Relaxed structures from a DFT study of interstitial Co in ZnSe (F-43m)

They can include metastable forms and reference structures, such as a clean host or a free molecule. Learned potentials proposed many of the starting structures, and made any amorphous part.

A periodic cell (CoSe27Zn27, charge +3, atomic moments summing to 3.5 μB), relaxed in r2SCAN:
55
Lattice="-8.4998 0 8.4998 0 8.4998 8.4998 -8.4998 8.4998 0" pbc="T T T"
Zn -0.126 0.129 0.127
Zn -2.764 2.77 0.095
Zn -5.689 5.685 0.143
Zn -2.736 0.129 2.737
Zn -0.097 2.765 2.763
Zn -5.684 2.87 2.864
Zn -8.498 5.681 2.863
Zn -2.864 5.68 2.866
Zn -5.682 8.496 2.865
Se -4.263 4.249 4.269
Se -7.093 7.074 4.268
Se -9.923 9.926 4.293
Zn -5.677 0.147 5.678
Zn -8.498 2.87 5.674
Zn -2.863 2.867 5.689
Zn -11.213 5.684 5.667
Zn -5.678 5.678 5.681
Zn -0.145 5.684 5.69
Zn -8.496 8.498 5.678
Zn -2.863 8.498 5.681
Zn -5.677 11.216 5.676
Se -7.092 4.25 7.095
Se -9.916 7.093 7.112
Se -4.263 7.076 7.096
Se -12.746 9.934 7.115
Se -7.107 9.897 7.11
Se -9.94 12.737 7.116
Zn -5.674 2.868 8.499
Zn -8.495 5.679 8.497
Zn -2.861 5.68 8.499
Zn -11.342 8.525 8.519
Zn -5.676 8.499 8.497
Zn -8.517 11.342 8.518
Se -9.929 4.277 9.933
Se -12.747 7.093 9.946
Se -7.109 7.095 9.917
Se -15.567 9.923 9.938
Se -9.928 9.913 9.928
Se -4.289 9.927 9.926
Se -12.742 12.735 9.917
Se -7.112 12.736 9.944
Se -9.929 15.564 9.933
Zn -5.67 5.68 11.213
Zn -8.519 8.527 11.339
Zn -11.34 11.341 11.338
Se -9.941 7.096 12.749
Se -12.747 9.895 12.749
Se -7.112 9.935 12.748
Se -9.917 12.734 12.744
Se -15.586 12.757 12.773
Se -12.761 15.586 12.764
Co -14.18 14.202 14.178
Se -9.934 9.925 15.568
Se -12.771 12.755 15.589
Se -15.593 15.588 15.595

A periodic cell (CoSe27Zn27, charge +3, atomic moments summing to 2 μB), relaxed in r2SCAN:
55
Lattice="-8.4998 0 8.4998 0 8.4998 8.4998 -8.4998 8.4998 0" pbc="T T T"
Zn -0.135 0.145 0.135
Zn -2.77 2.783 0.09
Zn -5.689 5.684 0.147
Zn -2.73 0.143 2.732
Zn -0.093 2.779 2.767
Zn -5.682 2.868 2.863
Zn -8.495 5.679 2.867
Zn -2.867 5.677 2.869
Zn -5.679 8.491 2.866
Se -4.265 4.246 4.269
Se -7.091 7.074 4.269
Se -9.917 9.925 4.295
Zn -5.68 0.161 5.678
Zn -8.498 2.87 5.676
Zn -2.862 2.868 5.685
Zn -11.214 5.684 5.67
Zn -5.677 5.677 5.681
Zn -0.147 5.682 5.688
Zn -8.494 8.492 5.68
Zn -2.864 8.493 5.68
Zn -5.676 11.204 5.677
Se -7.09 4.247 7.093
Se -9.915 7.093 7.114
Se -4.264 7.075 7.095
Se -12.743 9.931 7.117
Se -7.109 9.894 7.113
Se -9.939 12.733 7.117
Zn -5.676 2.868 8.498
Zn -8.492 5.678 8.493
Zn -2.864 5.68 8.497
Zn -11.338 8.519 8.522
Zn -5.676 8.494 8.496
Zn -8.518 11.337 8.52
Se -9.929 4.28 9.931
Se -12.744 7.093 9.946
Se -7.112 7.096 9.916
Se -15.564 9.923 9.943
Se -9.929 9.911 9.929
Se -4.29 9.927 9.921
Se -12.742 12.732 9.919
Se -7.114 12.733 9.943
Se -9.928 15.559 9.934
Zn -5.67 5.683 11.211
Zn -8.523 8.521 11.336
Zn -11.338 11.337 11.338
Se -9.943 7.095 12.747
Se -12.743 9.893 12.746
Se -7.116 9.933 12.743
Se -9.919 12.732 12.744
Se -15.575 12.754 12.782
Se -12.759 15.586 12.761
Co -14.179 14.232 14.177
Se -9.939 9.926 15.566
Se -12.78 12.754 15.579
Se -15.596 15.586 15.598

A periodic cell (CoSe27Zn27, charge +1, atomic moments summing to 2 μB), relaxed in r2SCAN:
55
Lattice="-8.4998 0 8.4998 0 8.4998 8.4998 -8.4998 8.4998 0" pbc="T T T"
Zn -8.499 8.501 0.002
Zn -2.817 0.004 2.82
Zn -5.663 2.842 2.839
Zn -2.836 5.664 2.838
Zn -5.68 8.499 2.822
Se -7.081 7.072 4.249
Se -4.249 4.247 4.252
Se -9.918 9.916 4.25
Zn -8.5 8.5 5.636
Zn -5.681 0.003 5.682
Zn -2.836 2.842 5.664
Zn -11.263 5.742 5.737
Zn -5.663 5.665 5.664
Zn -2.819 8.5 5.681
Zn -5.738 11.257 5.742
Zn -8.494 14.18 5.684
Se -7.078 4.24 7.08
Se -9.883 7.107 7.12
Se -4.245 7.072 7.083
Se -12.75 9.917 7.081
Se -7.112 9.877 7.118
Se -9.918 12.747 7.083
Zn -11.32 2.821 8.499
Zn -8.501 5.63 8.501
Zn -11.367 8.501 8.502
Zn -5.632 8.5 8.501
Zn -14.18 11.32 8.503
Zn -8.502 11.362 8.504
Zn -11.317 14.181 8.504
Zn -5.682 14.18 8.5
Se -9.918 4.239 9.925
Se -12.752 7.072 9.923
Se -7.119 7.111 9.883
Se -15.584 9.907 9.916
Se -9.89 9.879 9.892
Se -4.247 9.916 9.923
Se -7.081 12.747 9.922
Se -9.913 15.583 9.917
Se -12.75 12.745 9.951
Zn -5.737 5.746 11.261
Zn -16.993 11.32 11.323
Zn -11.266 11.265 11.266
Zn -8.504 14.18 11.32
Zn -8.502 8.502 11.368
Se -9.917 7.071 12.756
Se -12.75 9.938 12.753
Se -7.079 9.917 12.754
Se -15.544 12.744 12.753
Se -9.949 12.745 12.753
Co -12.762 12.768 12.754
Se -12.749 15.549 12.752
Zn -8.504 11.32 14.181
Se -9.913 9.907 15.589
Se -12.75 12.744 15.553
Se -15.583 15.583 15.588

A periodic cell (CoSe27Zn27, charge -1), relaxed in r2SCAN:
55
Lattice="-8.4998 0 8.4998 0 8.4998 8.4998 -8.4998 8.4998 0" pbc="T T T"
Se -4.208 4.214 4.215
Se -7.058 7.028 4.211
Se -9.874 9.873 4.224
Zn -5.643 0.036 5.642
Zn -5.634 5.632 5.636
Zn -11.245 5.658 5.604
Zn -8.469 8.447 5.643
Zn -11.29 11.317 5.646
Zn -5.703 11.182 5.7
Se -7.053 4.211 7.058
Se -4.209 7.029 7.061
Se -9.888 7.065 7.066
Se -7.103 9.849 7.108
Se -12.695 9.89 7.063
Se -9.858 12.715 7.051
Zn -14.125 5.671 8.495
Zn -8.463 5.658 8.472
Zn -11.216 8.544 8.529
Zn -5.635 8.453 8.474
Zn -8.545 11.243 8.545
Zn -14.117 11.311 8.464
Zn -11.279 14.121 8.46
Se -12.701 12.717 9.833
Se -9.873 4.206 9.884
Se -12.693 7.066 9.885
Se -7.058 7.07 9.894
Se -15.531 9.867 9.881
Se -4.217 9.881 9.884
Se -7.046 12.715 9.858
Se -9.867 15.548 9.876
Se -9.985 9.987 9.981
Zn -5.603 5.647 11.244
Zn -8.53 8.546 11.211
Zn -11.292 5.647 11.296
Zn -14.126 8.438 11.297
Zn -16.963 11.264 11.274
Zn -5.645 11.32 11.294
Zn -8.456 14.116 11.283
Zn -11.281 16.975 11.284
Zn -12.183 12.088 12.18
Se -9.883 7.072 12.697
Se -7.06 9.888 12.697
Se -9.837 12.724 12.708
Se -15.658 12.791 12.652
Se -12.741 15.627 12.734
Se -12.774 9.771 12.773
Co -13.614 13.357 13.619
Zn -8.499 5.672 14.125
Zn -11.297 8.445 14.13
Zn -8.461 11.316 14.114
Se -9.873 9.875 15.532
Se -15.545 15.56 15.545
Se -12.649 12.79 15.66
Zn -11.268 11.272 16.967
Zn -16.959 16.981 16.958

A periodic cell (CoSe27Zn27, charge -1, atomic moments summing to 1.8 μB), relaxed in r2SCAN:
55
Lattice="-8.4998 0 8.4998 0 8.4998 8.4998 -8.4998 8.4998 0" pbc="T T T"
Zn -5.693 5.692 0.056
Zn -2.753 0.032 2.755
Se -4.219 4.215 4.216
Se -7.053 7.044 4.215
Se -9.867 9.895 4.234
Zn -5.638 5.639 5.636
Zn -8.48 8.44 5.647
Zn -5.657 11.131 5.628
Zn -5.662 0.058 5.661
Zn -0.058 5.684 5.676
Zn -11.312 11.314 5.651
Se -9.905 7.016 7.046
Se -7.048 4.21 7.055
Se -4.215 7.041 7.057
Se -7.09 9.831 7.1
Se -12.697 9.875 7.069
Se -9.882 12.702 7.065
Zn -14.114 11.308 8.45
Zn -11.287 14.133 8.441
Zn -8.486 0.016 8.474
Zn -8.447 5.657 8.466
Zn -5.647 8.428 8.492
Zn -11.212 8.518 8.506
Zn -8.535 11.233 8.527
Se -12.645 12.67 9.768
Se -9.889 4.237 9.885
Se -7.021 6.998 9.935
Se -12.707 7.074 9.877
Se -15.541 9.897 9.889
Se -9.943 9.931 9.95
Se -4.231 9.893 9.872
Se -7.07 12.703 9.881
Se -9.875 15.555 9.874
Zn -8.501 8.508 11.208
Zn -13.997 14.064 11.248
Zn -8.482 2.808 11.277
Zn -11.319 5.666 11.308
Zn -14.139 8.448 11.291
Zn -5.658 11.315 11.307
Zn -8.437 14.14 11.281
Zn -12.163 12.14 12.178
Se -9.884 7.07 12.702
Se -12.736 9.759 12.726
Se -7.07 9.876 12.699
Se -9.759 12.688 12.655
Se -12.719 15.734 12.733
Se -15.69 12.721 12.817
Co -13.528 13.495 13.6
Zn -11.196 14.111 14.008
Zn -11.303 8.447 14.13
Zn -8.447 11.312 14.116
Se -9.896 9.898 15.53
Se -15.574 15.586 15.566
Se -12.821 12.732 15.703
Zn -11.281 11.299 16.977

A periodic cell (CoSe27Zn27, charge -3), relaxed in r2SCAN:
55
Lattice="-8.4998 0 8.4998 0 8.4998 8.4998 -8.4998 8.4998 0" pbc="T T T"
Zn -5.703 5.719 0.064
Zn -2.813 0.042 2.815
Zn -8.421 5.667 2.774
Se -4.21 4.216 4.217
Se -7.047 7.068 4.22
Se -9.851 9.899 4.232
Zn -5.649 0.046 5.648
Zn -5.636 5.651 5.641
Zn -0.065 5.71 5.688
Zn -8.524 8.41 5.671
Zn -5.676 11.112 5.674
Zn -11.29 11.302 5.658
Se -9.951 6.938 6.988
Se -7.055 4.22 7.057
Se -4.213 7.067 7.051
Se -7.102 9.793 7.111
Se -12.695 9.868 7.076
Se -9.877 12.712 7.079
Zn -2.769 5.668 8.428
Zn -14.095 11.33 8.448
Zn -8.489 0.066 8.48
Zn -8.471 5.679 8.482
Zn -5.665 8.408 8.532
Zn -11.189 8.477 8.468
Zn -8.532 11.234 8.53
Se -12.583 12.663 9.695
Se -9.888 4.212 9.891
Se -12.703 7.093 9.883
Se -15.535 9.941 9.912
Se -9.927 9.892 9.932
Se -4.225 9.903 9.856
Se -7.079 12.709 9.88
Se -9.879 15.599 9.887
Se -6.971 6.932 9.966
Zn -8.463 8.47 11.187
Zn -11.293 5.67 11.292
Zn -14.122 8.466 11.29
Zn -5.654 11.304 11.292
Zn -16.925 11.386 11.365
Zn -13.908 13.958 11.36
Zn -12.136 12.114 12.139
Se -9.7 12.682 12.595
Se -9.885 7.096 12.705
Se -12.728 9.731 12.719
Se -7.073 9.867 12.694
Se -12.738 15.768 12.738
Se -15.741 12.836 12.832
Co -13.534 13.197 13.553
Zn -11.352 13.977 13.929
Zn -11.297 8.473 14.117
Zn -8.448 11.333 14.088
Se -9.91 9.946 15.528
Se -15.595 15.627 15.587
Se -12.838 12.845 15.751
Zn -11.362 11.391 16.919

A periodic cell (CoSe27Zn27, charge -3, atomic moments summing to 1.5 μB), relaxed in r2SCAN:
55
Lattice="-8.4998 0 8.4998 0 8.4998 8.4998 -8.4998 8.4998 0" pbc="T T T"
Zn -5.668 5.71 0.049
Zn -2.788 0.014 2.793
Se -4.212 4.223 4.218
Se -7.053 7.049 4.212
Se -9.864 9.887 4.23
Zn -5.632 5.645 5.642
Zn -11.294 11.31 5.646
Zn -5.658 0.056 5.653
Zn -0.052 5.707 5.662
Zn -8.503 8.425 5.654
Zn -5.682 11.136 5.671
Se -9.927 6.984 7.008
Se -7.049 4.22 7.053
Se -4.207 7.053 7.061
Se -7.1 9.816 7.107
Se -12.695 9.881 7.065
Se -9.868 12.712 7.059
Zn -14.104 11.327 8.445
Zn -11.27 14.146 8.44
Zn -8.474 0.018 8.466
Zn -8.46 5.665 8.473
Zn -5.647 8.425 8.514
Zn -11.199 8.499 8.477
Zn -8.531 11.238 8.528
Se -12.624 12.678 9.748
Se -9.88 4.221 9.886
Se -6.993 6.978 9.941
Se -12.694 7.093 9.892
Se -15.53 9.904 9.883
Se -9.938 9.915 9.942
Se -4.222 9.892 9.871
Se -7.058 12.712 9.87
Se -9.875 15.575 9.877
Zn -8.473 8.496 11.196
Zn -11.294 5.657 11.297
Zn -14.138 8.452 11.288
Zn -16.96 11.306 11.296
Zn -5.643 11.314 11.297
Zn -13.963 14.024 11.334
Zn -8.436 14.148 11.269
Zn -12.197 12.138 12.2
Se -9.75 12.697 12.634
Se -9.891 7.097 12.695
Se -12.746 9.734 12.74
Se -7.067 9.886 12.694
Se -15.75 12.815 12.735
Se -12.742 15.736 12.74
Co -13.635 13.307 13.644
Zn -11.328 14.043 13.977
Zn -11.292 8.456 14.136
Zn -8.447 11.332 14.103
Se -9.885 9.911 15.527
Se -15.566 15.589 15.563
Se -12.734 12.821 15.752
Zn -11.295 11.313 16.962

A periodic cell (CoSe27Zn27, charge -2, atomic moments summing to 0.9 μB), relaxed in r2SCAN:
55
Lattice="-8.4998 0 8.4998 0 8.4998 8.4998 -8.4998 8.4998 0" pbc="T T T"
Zn -5.661 5.705 0.047
Se -4.212 4.219 4.217
Se -7.051 7.046 4.215
Se -9.871 9.876 4.234
Zn -5.638 5.643 5.642
Zn -11.295 11.31 5.649
Zn -5.656 0.057 5.652
Zn -0.05 5.703 5.656
Zn -8.487 8.432 5.661
Zn -5.667 11.17 5.66
Se -9.919 6.998 7.018
Se -7.053 4.215 7.058
Se -4.213 7.049 7.058
Se -7.088 9.839 7.093
Se -12.695 9.88 7.067
Se -9.867 12.711 7.055
Zn -11.279 14.135 8.433
Zn -8.483 0.019 8.476
Zn -8.463 5.671 8.475
Zn -5.657 8.435 8.495
Zn -11.198 8.506 8.489
Zn -8.526 11.238 8.524
Zn -14.106 11.322 8.451
Se -12.631 12.677 9.748
Se -9.878 4.212 9.885
Se -7 6.991 9.934
Se -12.692 7.087 9.891
Se -15.533 9.898 9.891
Se -9.936 9.928 9.94
Se -4.224 9.878 9.877
Se -7.053 12.709 9.868
Se -9.877 15.561 9.882
Zn -8.485 8.503 11.196
Zn -11.293 5.657 11.294
Zn -14.123 8.451 11.301
Zn -16.961 11.303 11.31
Zn -5.646 11.31 11.296
Zn -13.994 14.027 11.304
Zn -8.429 14.135 11.279
Zn -11.298 16.991 11.304
Zn -12.182 12.142 12.183
Se -9.753 12.696 12.642
Se -9.891 7.092 12.693
Se -12.744 9.749 12.738
Se -7.069 9.885 12.696
Se -15.738 12.811 12.736
Se -12.752 15.706 12.752
Co -13.603 13.347 13.615
Zn -11.296 14.049 14.01
Zn -11.306 8.457 14.121
Zn -8.455 11.329 14.103
Se -9.891 9.904 15.53
Se -15.572 15.592 15.57
Se -12.732 12.818 15.742
Zn -11.308 11.31 16.96

A periodic cell (CoSe27Zn27, atomic moments summing to 1.1 μB), relaxed in r2SCAN:
55
Lattice="-8.4998 0 8.4998 0 8.4998 8.4998 -8.4998 8.4998 0" pbc="T T T"
Zn -5.661 5.661 0.016
Zn -2.72 0.022 2.727
Se -4.221 4.212 4.22
Se -7.052 7.036 4.219
Se -9.868 9.892 4.228
Zn -5.634 5.634 5.638
Zn -11.167 5.708 5.596
Zn -8.472 8.448 5.635
Zn -2.793 8.437 5.648
Zn -11.311 11.318 5.646
Zn -5.656 0.035 5.651
Zn -0.026 5.666 5.657
Zn -5.701 11.117 5.681
Se -7.045 4.211 7.06
Se -4.218 7.033 7.066
Se -9.892 7.082 7.095
Se -7.119 9.838 7.122
Se -12.704 9.883 7.061
Se -9.877 12.7 7.061
Zn -11.242 2.764 8.49
Zn -8.46 5.644 8.457
Zn -5.639 8.447 8.48
Zn -11.242 8.559 8.547
Zn -14.127 11.295 8.456
Zn -11.284 14.127 8.453
Zn -8.56 11.242 8.554
Se -12.73 12.734 9.834
Se -9.886 4.233 9.885
Se -12.706 7.055 9.877
Se -7.1 7.078 9.895
Se -15.54 9.872 9.879
Se -4.225 9.887 9.876
Se -7.058 12.696 9.874
Se -9.86 15.533 9.869
Se -10 9.993 9.996
Zn -8.483 2.778 11.246
Zn -5.626 5.685 11.192
Zn -8.554 8.558 11.238
Zn -11.321 5.653 11.314
Zn -14.142 8.437 11.284
Zn -5.648 11.316 11.309
Zn -8.436 14.129 11.28
Zn -12.058 12.028 12.084
Se -9.887 7.058 12.705
Se -7.065 9.884 12.704
Se -9.806 12.736 12.731
Se -12.716 15.662 12.694
Se -12.763 9.782 12.762
Se -15.613 12.707 12.757
Co -13.49 13.489 13.562
Zn -8.445 11.298 14.139
Se -9.874 9.87 15.54
Se -15.546 15.553 15.545
Se -12.755 12.693 15.626
Zn -16.958 16.975 16.96

A periodic cell (CoSe27Zn27, atomic moments summing to 2.6 μB), relaxed in r2SCAN:
55
Lattice="-8.4998 0 8.4998 0 8.4998 8.4998 -8.4998 8.4998 0" pbc="T T T"
Zn -2.827 2.824 0.012
Zn -5.683 5.683 0.019
Zn -2.821 0.007 2.826
Zn -5.664 2.838 2.838
Zn -0.009 2.823 2.831
Zn -8.485 5.683 2.822
Zn -2.836 5.67 2.838
Zn -5.673 8.497 2.829
Se -4.251 4.246 4.252
Se -7.08 7.079 4.255
Se -9.92 9.911 4.257
Zn -8.504 8.499 5.643
Zn -5.677 0.007 5.679
Zn -8.492 2.825 5.673
Zn -2.838 2.839 5.664
Zn -11.279 5.713 5.725
Zn -5.665 5.671 5.665
Zn -0.015 5.682 5.683
Zn -2.828 8.498 5.673
Zn -5.733 11.279 5.737
Se -7.081 4.248 7.083
Se -9.896 7.093 7.108
Se -4.253 7.08 7.083
Se -12.746 9.912 7.079
Se -7.107 9.881 7.113
Se -9.919 12.741 7.081
Zn -8.5 0.011 8.501
Zn -5.673 2.823 8.49
Zn -8.499 5.642 8.501
Zn -2.818 5.683 8.485
Zn -11.361 8.501 8.498
Zn -5.64 8.499 8.505
Zn -8.5 11.365 8.502
Se -9.917 4.248 9.922
Se -12.746 7.079 9.922
Se -7.101 7.091 9.901
Se -15.582 9.913 9.919
Se -9.89 9.882 9.894
Se -4.252 9.91 9.924
Se -12.737 12.742 9.894
Se -7.08 12.742 9.924
Se -9.91 15.582 9.913
Zn -5.718 5.711 11.28
Zn -11.269 11.279 11.267
Zn -8.496 8.5 11.362
Se -9.917 7.078 12.75
Se -7.078 9.911 12.75
Se -9.896 12.744 12.741
Se -12.751 9.905 12.752
Se -15.602 12.742 12.764
Co -12.751 12.751 12.753
Se -12.748 15.581 12.754
Se -9.917 9.913 15.584
Se -12.76 12.744 15.611
Se -15.588 15.582 15.592

A periodic cell (CoSe27Zn27, charge +2, atomic moments summing to 2.7 μB), relaxed in r2SCAN:
55
Lattice="-8.4998 0 8.4998 0 8.4998 8.4998 -8.4998 8.4998 0" pbc="T T T"
Zn -0.128 0.138 0.128
Zn -2.764 2.774 0.096
Zn -5.684 5.679 0.15
Zn -2.734 0.137 2.735
Zn -0.099 2.769 2.761
Zn -5.68 2.866 2.866
Zn -8.492 5.677 2.871
Zn -2.868 5.675 2.87
Zn -5.677 8.486 2.87
Se -4.266 4.253 4.269
Se -7.087 7.079 4.271
Se -9.918 9.924 4.298
Zn -5.679 0.16 5.678
Zn -8.496 2.869 5.677
Zn -2.865 2.867 5.682
Zn -11.211 5.681 5.674
Zn -5.679 5.672 5.681
Zn -0.151 5.677 5.683
Zn -8.49 8.484 5.682
Zn -2.868 8.486 5.678
Zn -5.677 11.204 5.679
Se -7.091 4.252 7.094
Se -9.918 7.102 7.117
Se -4.266 7.079 7.092
Se -12.741 9.934 7.118
Se -7.108 9.9 7.113
Se -9.941 12.736 7.118
Zn -5.676 2.867 8.496
Zn -8.492 5.676 8.489
Zn -2.869 5.677 8.493
Zn -11.336 8.52 8.526
Zn -5.679 8.484 8.492
Zn -8.515 11.334 8.519
Se -9.928 4.288 9.931
Se -12.743 7.1 9.945
Se -7.116 7.101 9.918
Se -15.561 9.925 9.941
Se -9.928 9.925 9.928
Se -4.293 9.925 9.92
Se -12.742 12.736 9.92
Se -7.113 12.737 9.946
Se -9.929 15.559 9.934
Zn -5.676 5.679 11.209
Zn -8.526 8.52 11.333
Zn -11.339 11.332 11.339
Se -9.941 7.102 12.744
Se -12.745 9.902 12.749
Se -7.118 9.936 12.743
Se -9.918 12.736 12.744
Se -15.58 12.759 12.778
Se -12.76 15.588 12.761
Co -14.175 14.224 14.177
Se -9.938 9.926 15.564
Se -12.773 12.758 15.585
Se -15.596 15.587 15.598

A periodic cell (CoSe27Zn27, atomic moments summing to 1.1 μB), relaxed in r2SCAN:
55
Lattice="-8.4998 0 8.4998 0 8.4998 8.4998 -8.4998 8.4998 0" pbc="T T T"
Zn -0.003 0.002 0.003
Zn -5.645 5.652 0.01
Zn -8.489 5.665 2.834
Zn -2.841 5.651 2.814
Zn -8.506 11.314 2.83
Se -4.251 4.248 4.231
Se -7.055 7.078 4.231
Se -9.908 9.893 4.246
Zn -2.819 2.845 5.618
Zn -8.469 8.498 5.644
Zn -8.489 2.827 5.661
Zn -5.659 5.664 5.659
Zn -2.84 8.499 5.669
Zn -5.653 11.316 5.678
Zn -8.514 14.14 5.677
Se -9.854 7.004 7.025
Se -12.802 9.956 6.952
Se -7.069 4.237 7.078
Se -4.25 7.076 7.082
Se -7.071 9.896 7.083
Se -9.925 12.715 7.104
Zn -11.251 8.355 8.389
Zn -5.676 2.838 8.499
Zn -8.472 5.631 8.508
Zn -2.814 5.694 8.496
Zn -5.661 8.489 8.509
Zn -2.823 11.319 8.497
Zn -8.439 11.351 8.498
Co -11.819 10.532 8.979
Se -9.91 4.23 9.914
Se -12.725 7.061 9.895
Se -7.081 7.062 9.921
Se -15.587 9.908 9.916
Se -4.241 9.899 9.918
Se -12.735 12.79 9.916
Se -7.052 12.752 9.932
Se -9.905 15.581 9.928
Se -9.793 9.959 9.967
Zn -14.141 8.5 11.294
Zn -5.66 11.314 11.338
Zn -11.338 16.989 11.337
Zn -8.498 8.436 11.382
Zn -11.336 11.328 11.358
Zn -14.201 14.153 11.368
Se -9.909 12.736 12.741
Se -9.936 7.045 12.766
Se -12.753 9.904 12.754
Se -7.082 9.893 12.75
Se -15.595 12.716 12.767
Se -12.75 15.56 12.754
Zn -11.337 14.129 14.143
Zn -5.727 8.429 14.155
Se -9.91 9.904 15.577
Se -12.738 12.732 15.586
Se -15.599 15.541 15.605

A periodic cell (CoSe27Zn27, atomic moments summing to 1.1 μB), relaxed in r2SCAN:
55
Lattice="-8.4998 0 8.4998 0 8.4998 8.4998 -8.4998 8.4998 0" pbc="T T T"
Zn -2.817 0.016 2.828
Zn -5.63 2.836 2.794
Zn -0.022 2.857 2.846
Zn -5.703 8.56 2.857
Se -4.192 4.224 4.21
Se -7.081 7.034 4.243
Se -9.888 9.889 4.257
Zn -5.571 5.657 5.615
Zn -11.312 5.749 5.69
Zn -8.545 8.414 5.709
Zn -14.142 8.509 5.66
Zn -11.297 11.326 5.658
Zn -5.689 11.354 5.677
Co -8.835 5.805 6.096
Se -7.083 4.29 6.975
Se -4.234 7.094 7.06
Se -7.097 9.891 7.054
Se -12.808 9.999 7.082
Se -9.908 12.76 7.071
Se -10.132 7.326 7.235
Zn -8.495 0.029 8.482
Zn -11.319 2.872 8.481
Zn -5.713 2.918 8.514
Zn -14.142 5.689 8.46
Zn -2.821 5.694 8.482
Zn -8.569 5.803 8.524
Zn -5.667 8.516 8.475
Zn -8.495 11.332 8.462
Zn -11.536 8.725 8.699
Se -9.902 4.272 9.904
Se -7.081 7.119 9.92
Se -4.22 9.908 9.881
Se -15.604 9.95 9.914
Se -7.039 12.727 9.855
Se -12.76 12.802 9.911
Se -9.897 15.594 9.897
Se -12.805 7.094 9.972
Se -9.916 9.994 9.969
Zn -8.454 14.159 11.235
Zn -11.307 5.689 11.318
Zn -5.682 5.709 11.338
Zn -8.502 8.527 11.329
Zn -11.367 11.414 11.357
Se -9.914 7.106 12.744
Se -7.031 9.898 12.708
Se -15.587 12.767 12.747
Se -9.826 12.777 12.736
Se -12.737 15.593 12.737
Se -12.754 9.946 12.762
Zn -8.451 11.289 14.119
Zn -8.497 5.696 14.158
Zn -11.324 8.534 14.16
Se -9.896 9.944 15.561
Se -12.731 12.764 15.55
Se -15.573 15.602 15.572

A periodic cell (CoSe64Zn64, charge +1, atomic moments summing to 2 μB), relaxed in r2SCAN:
129
Lattice="-11.333 0 11.333 0 11.333 11.333 -11.333 11.333 0" pbc="T T T"
Zn -0.007 0.009 0.008
Zn -2.825 2.826 0.007
Zn -5.65 5.652 0.003
Zn -8.514 8.516 0.004
Zn -2.825 0.009 2.825
Zn -5.661 2.837 2.835
Zn -0.007 2.826 2.825
Zn -8.496 5.67 2.84
Zn -2.835 5.662 2.836
Zn -11.33 8.505 2.835
Zn -5.669 8.497 2.84
Zn -8.504 11.331 2.836
Se -4.252 4.252 4.253
Se -7.082 7.082 4.252
Se -9.913 9.911 4.253
Se -12.748 12.748 4.253
Zn -5.649 0.007 5.649
Zn -8.496 2.842 5.669
Zn -2.834 2.837 5.662
Zn -11.326 5.671 5.669
Zn -5.668 5.671 5.669
Zn -0.002 5.652 5.651
Zn -14.161 8.516 5.651
Zn -8.497 8.498 5.669
Zn -2.839 8.498 5.669
Zn -11.33 11.331 5.662
Zn -5.669 11.326 5.67
Zn -8.514 14.162 5.652
Se -7.082 4.25 7.083
Se -9.914 7.082 7.083
Se -4.25 7.082 7.083
Se -12.75 9.908 7.082
Se -7.082 9.912 7.083
Se -15.588 12.748 7.082
Se -9.909 12.748 7.081
Se -12.747 15.588 7.081
Zn -8.515 0.007 8.516
Zn -11.331 2.837 8.504
Zn -5.669 2.842 8.496
Zn -14.162 5.652 8.515
Zn -8.497 5.67 8.497
Zn -2.839 5.67 8.497
Zn -11.326 8.498 8.496
Zn -5.668 8.498 8.497
Zn -0.003 8.516 8.515
Zn -8.496 11.327 8.497
Zn -2.835 11.331 8.504
Zn -14.149 11.35 8.482
Zn -11.348 14.151 8.481
Zn -5.651 14.162 8.514
Zn -16.919 8.582 8.578
Zn -8.577 16.919 8.579
Se -9.912 4.252 9.913
Se -12.749 7.079 9.911
Se -7.082 7.082 9.915
Se -9.912 9.911 9.913
Se -4.251 9.911 9.914
Se -18.417 12.748 9.911
Se -12.748 12.749 9.919
Se -7.08 12.748 9.91
Se -15.585 15.585 9.913
Se -12.747 18.416 9.91
Se -15.544 9.952 9.955
Se -9.951 15.543 9.953
Zn -8.504 2.837 11.331
Zn -11.33 5.662 11.33
Zn -5.669 5.671 11.326
Zn -14.15 8.482 11.349
Zn -8.496 8.498 11.326
Zn -2.834 8.505 11.331
Zn -11.326 11.328 11.326
Zn -5.661 11.331 11.33
Zn -17.017 11.35 11.35
Zn -14.171 14.173 11.328
Zn -8.48 14.151 11.348
Zn -11.348 17.018 11.348
Se -12.749 4.251 12.75
Se -15.588 7.079 12.749
Se -18.417 9.908 12.749
Se -12.749 9.918 12.75
Se -21.245 12.748 12.75
Se -9.919 12.749 12.749
Se -4.252 12.748 12.75
Se -12.749 15.58 12.75
Se -7.08 15.588 12.749
Se -9.909 18.416 12.749
Se -12.748 21.245 12.75
Se -9.91 7.079 12.75
Se -7.081 9.908 12.75
Se -15.58 12.749 12.751
Se -18.417 15.588 12.751
Se -15.588 18.416 12.751
Zn -11.349 8.482 14.149
Zn -8.48 11.351 14.149
Zn -8.515 5.652 14.162
Zn -5.65 8.517 14.161
Zn -14.172 11.328 14.172
Zn -17.018 14.152 14.151
Zn -11.328 14.174 14.171
Zn -14.151 17.018 14.151
Se -9.955 9.954 15.543
Se -15.547 15.544 15.548
Se -12.748 7.079 15.589
Se -15.585 9.911 15.587
Se -18.417 12.747 15.59
Se -12.75 12.749 15.58
Se -7.08 12.748 15.589
Se -21.252 15.577 15.58
Se -9.912 15.585 15.586
Se -18.416 18.415 15.607
Se -12.75 18.416 15.59
Se -15.579 21.252 15.58
Zn -8.578 8.585 16.917
Zn -16.922 16.923 16.922
Zn -11.35 11.351 17.017
Zn -14.151 14.152 17.018
Se -12.747 9.908 18.418
Se -15.588 12.748 18.419
Se -9.909 12.748 18.418
Se -18.415 15.604 18.416
Se -12.75 15.588 18.419
Se -21.222 18.415 18.416
Co -18.424 18.431 18.417
Se -15.606 18.414 18.417
Se -18.415 21.225 18.416
Se -12.749 12.748 21.246
Se -18.414 18.415 21.225
Se -15.578 15.577 21.253
Se -21.251 21.252 21.253
